Relaxed structures: ZrVP

One point defect at a time was put into ZrVP: V-on-P antisite; V vacancy. The perfect cell has 24 atoms. Its lattice was held, and the atoms relaxed.

ZrVP (Pnma), relaxed in r2SCAN:
{"group": "Pnma", "cell": {"a": 6.608, "b": 3.514, "c": 7.897}, "sites": [["P", "4c", 0.2389, 0.75, 0.3632], ["V", "4c", 0.128, 0.25, 0.5569], ["Zr", "4c", 0.0406, 0.25, 0.1692]]}

A neutral V-on-P antisite in ZrVP (Pnma), 24-atom cell, relaxed in r2SCAN:
24
Lattice="0 -7.0275 0 6.6084 -3.5137 0 0 3.5137 7.8967" pbc="T T T"
V 4.138 -6.149 0.411
V 4.131 -2.635 0.445
P 1.741 -6.149 1.07
P 1.74 -2.635 1.083
Zr 6.339 -7.91 1.307
Zr 6.339 -4.388 1.307
Zr 3.047 -4.413 2.613
Zr 3.047 -0.858 2.613
P 5.038 -2.635 2.85
V 5.152 -6.149 3.028
V 0.91 -2.635 3.468
V 0.866 0.878 3.467
V 5.758 -7.991 4.413
V 5.758 -4.307 4.413
P 1.568 -4.399 5.023
P 1.568 -0.871 5.023
Zr 3.533 -6.149 5.311
Zr 3.542 -2.635 5.3
Zr 0.241 -2.635 6.538
Zr 0.241 0.878 6.539
P 4.861 -4.399 6.823
P 4.861 -0.871 6.823
V 2.442 -4.396 7.446
V 2.442 -0.874 7.446

A neutral V-on-P antisite in ZrVP (Pnma), 24-atom cell, relaxed in PBEsol:
24
Lattice="0 -6.9564 0 6.5667 -3.4782 0 0 3.4782 7.8246" pbc="T T T"
V 4.123 -6.087 0.415
V 4.112 -2.609 0.453
P 1.739 -6.087 1.058
P 1.73 -2.609 1.071
Zr 6.31 -7.835 1.295
Zr 6.31 -4.339 1.295
Zr 3.034 -4.368 2.588
Zr 3.034 -0.85 2.588
P 5.007 -2.609 2.819
V 5.124 -6.087 3.003
V 0.906 -2.609 3.433
V 0.861 0.87 3.428
V 5.714 -7.909 4.38
V 5.714 -4.265 4.38
P 1.553 -4.354 4.974
P 1.553 -0.863 4.974
Zr 3.501 -6.087 5.268
Zr 3.512 -2.609 5.255
Zr 0.233 -2.609 6.473
Zr 0.231 0.87 6.477
P 4.827 -4.356 6.764
P 4.827 -0.861 6.764
V 2.423 -4.353 7.37
V 2.423 -0.865 7.37

A neutral V vacancy in ZrVP (Pnma), 24-atom cell, relaxed in r2SCAN:
23
Lattice="0 -7.0275 0 6.6084 -3.5137 0 0 3.5137 7.8967" pbc="T T T"
V 4.121 -6.112 0.427
V 4.121 -2.672 0.427
P 1.724 -6.163 1.054
P 1.724 -2.622 1.054
Zr 6.325 -7.906 1.335
Zr 6.316 -4.392 1.347
Zr 3.014 -4.392 2.605
Zr 3.026 -0.878 2.604
P 5.019 -6.147 2.874
P 5.019 -2.638 2.874
V 0.835 -2.627 3.491
V 0.835 0.87 3.491
V 5.74 -7.906 4.402
V 5.763 -4.392 4.419
P 1.555 -4.392 4.968
P 1.59 -0.878 5.036
Zr 3.587 -6.148 5.306
Zr 3.587 -2.637 5.306
Zr 0.316 -2.644 6.582
Zr 0.316 0.887 6.582
P 4.915 -4.392 6.847
P 4.921 -0.878 6.837
V 2.48 -0.878 7.451

A neutral V vacancy in ZrVP (Pnma), 24-atom cell, relaxed in PBEsol:
23
Lattice="0 -6.9564 0 6.5667 -3.4782 0 0 3.4782 7.8246" pbc="T T T"
V 4.1 -6.061 0.431
V 4.1 -2.634 0.431
P 1.718 -6.111 1.034
P 1.718 -2.585 1.034
Zr 6.301 -7.826 1.326
Zr 6.282 -4.348 1.339
Zr 3.005 -4.348 2.577
Zr 3.022 -0.87 2.578
P 4.995 -6.084 2.851
P 4.995 -2.612 2.851
V 0.837 -2.6 3.451
V 0.837 0.861 3.451
V 5.701 -7.826 4.371
V 5.72 -4.348 4.388
P 1.543 -4.348 4.921
P 1.573 -0.87 4.989
Zr 3.55 -6.084 5.262
Zr 3.55 -2.612 5.262
Zr 0.3 -2.618 6.517
Zr 0.3 0.879 6.517
P 4.878 -4.348 6.784
P 4.881 -0.87 6.779
V 2.457 -0.87 7.378
